Crystal record: Zr2TiCu (P4/mmm)

The starting structure is a calculated one from the Alexandria database (agm001115462).

Our DFT code relaxed the cell in r2SCAN, with our DFT code's soft PAW datasets, plane waves to 500 eV, Gaussian smearing of 0.1 eV. That geometry also served for the hybrid HSE06 (our DFT code) and PBEsol+SOC (GPAW). A copy was also relaxed with PBEsol (our DFT code).

Computing times, on virtual CPUs of a shared AMD EPYC server
Method | k-points | One run
r2SCAN (our DFT code) | 11×11×5 | 29 s on 1 CPU
r2SCAN (VASP) | 11×11×5 | not given
PBEsol (our DFT code) | 11×11×5 | 16 s on 1 CPU
PBEsol+SOC (GPAW) | 11×11×5 | not given
r2SCAN-L (VASP) | 11×11×5 | not given
MS-PBEl (VASP) | 11×11×5 | not given
r2SCAN+D3(BJ)-ATM (our DFT code) | 11×11×5 | 18 s on 1 CPU
HSE06 (our DFT code) | 10×10×5 | 66 s on 4 CPUs
One run is the wall time to compute the 4-atom cell from scratch, at fixed geometry with those k-points, plus any analysis of its bands, orbitals and charges, which differs between methods.

The Fermi velocity is from interpolated bands, which at times puts it 10 to 20% too low. HSE06 tends to make a metal's bands too wide and its moments too large, so a GGA is often nearer to measurement. The density of states is a broadened average over interpolated bands, and can be 20% or more from the value at the Fermi level itself.

The crystal is tetragonal (P4/mmm). Its primitive cell in extended XYZ format, in Å:
4
Lattice="3.0981 0 0 0 3.0981 0 0 0 7.8035" pbc="T T T"
Ti 1.549 1.549 0
Cu 1.549 1.549 3.902
Zr 0 0 2.077
Zr 0 0 5.726

At 0 K, PBEsol finds no imaginary vibration at the zone centre, though the machine-learned potential PET-MAD-S 1.6 finds it unstable, with imaginary vibration in a supercell of 64 atoms (down to 67i cm⁻¹).

Formation energy (eV/atom): r2SCAN gives −0.069, PBEsol gives −0.080
Volume per atom (Å³): r2SCAN gives 18.72, PBEsol gives 18.11
Bulk modulus (GPa): PBEsol gives 117
Density of states at E_F (states/eV per atom): r2SCAN gives 0.74, HSE06 gives 0.54, PBEsol gives 0.76, PBEsol+SOC gives 0.81
Shear modulus (GPa): PBEsol gives 46
Debye temperature from elasticity (K): PBEsol gives 333
Highest phonon at Γ (cm⁻¹): PBEsol gives 239
Mean Fermi velocity (10⁵ m/s): r2SCAN gives 2.9, HSE06 gives 3.2, PBEsol gives 2.9, PBEsol+SOC gives 2.8

It has no band gap in r2SCAN, and the states at the Fermi level are mainly Zr d and Ti d. It has none in HSE06 either. The force field EAM has no result, as it relaxes the parent to another structure.